Relaxed structures: MgZnIn4O8

In MgZnIn4O8, every In atom was replaced by Sc or Ga. Each began in the structure of MgZnIn4O8, and the atoms and the lattice relaxed within its symmetry.

MgZnSc4O8 (F-43m), held on the lattice of MgZnIn4O8, relaxed in PBEsol (VASP):
{"group": "F-43m", "cell": {"a": 8.944}, "sites": [["Mg", "4b", 0, 0, 0.5], ["O", "16e", 0.115, 0.115, 0.115], ["O", "16e", 0.1357, 0.1357, 0.6357], ["Sc", "16e", 0.1255, 0.1255, 0.8745], ["Zn", "4c", 0.25, 0.25, 0.25]]}
